Relaxed structures: TiMoCSn

In TiMoCSn, every Mo atom was replaced by Hf or Pb. Each began in the structure of TiMoCSn, and the atoms and the lattice relaxed within its symmetry.

TiPbCSn (Pmm2), spin-polarized, unstable to distortion according to a learned potential, relaxed in PBEsol (VASP):
{"group": "Pmm2", "cell": {"a": 3.336, "b": 3.338, "c": 7.585}, "sites": [["C", "1d", 0.5, 0.5, 0.5097], ["Pb", "1c", 0.5, 0, 0.3108], ["Sn", "1b", 0, 0.5, 0.6855], ["Ti", "1a", 0, 0, 0.994]]}

TiPbCSn (Pmm2), held on the lattice of TiMoCSn, spin-polarized, relaxed in PBEsol (VASP):
{"group": "Pmm2", "cell": {"a": 3.017, "b": 3.087, "c": 7.444}, "sites": [["C", "1d", 0.5, 0.5, 0.4903], ["Pb", "1b", 0, 0.5, 0.7007], ["Sn", "1c", 0.5, 0, 0.3047], ["Ti", "1a", 0, 0, 0.0043]]}
